In4Al3N2As5 (R3m)

In4Al3N2As5 was derived from In4Ga3N2As5 (R3m; itself made from InAs by substitution) by replacing Ga by Al.

The geometry is from r2SCAN (VASP, 520 eV cutoff) under symmetry constraints. Values from PBEsol (VASP) and the machine-learned potential PET-OMat-S follow a separate relaxation.

Computing times, on virtual CPUs of a shared AMD EPYC server
Method | k-points | One run
r2SCAN (VASP) | 9×9×9 | 6.5 min on 16 CPUs
PBEsol (VASP) | 9×9×9 | 3.9 min on 12 CPUs
TASK (VASP) | 9×9×9 | 40 min on 8 CPUs
HSE06 (VASP) | 5×5×5 | 2.3 h on 16 CPUs
PET-OMat-S | n/a | under 1 s on 1 CPU
One run is the wall time to compute the 14-atom cell from scratch, at fixed geometry with those k-points, plus any analysis of its bands, orbitals and charges, which differs between methods.

A machine-learned potential finds that this structure, once disturbed, distorts and gains at least 77 meV per atom.

data_In4Al3N2As5
_symmetry_space_group_name_H-M 'R3m'
_symmetry_Int_Tables_number 160
_cell_length_a 3.951
_cell_length_b 3.951
_cell_length_c 68.532
_cell_angle_alpha 90
_cell_angle_beta 90
_cell_angle_gamma 120
loop_
_atom_site_label
_atom_site_fract_x
_atom_site_fract_y
_atom_site_fract_z
N1 0 0 0.2817
N2 0 0 0.5748
Al1 0 0 0.3089
Al2 0 0 0.9018
Al3 0 0 0.1873
As1 0 0 0.9884
As2 0 0 0.8661
As3 0 0 0.1517
As4 0 0 0.4307
As5 0 0 0.7097
In1 0 0 0.6064
In2 0 0 0.4687
In3 0 0 0.7475
In4 0 0 0.0264

Property | r2SCAN | PBEsol | PET-OMat-S
Formation energy (eV/atom) | −0.277 | −0.127 | −0.138
Volume per atom (Å³) | 22.06 | 21.92 | 22.76

It has no band gap in r2SCAN.

At 0 K, PET-OMat-S finds it unstable, with imaginary vibration at the zone centre (down to 36i cm⁻¹).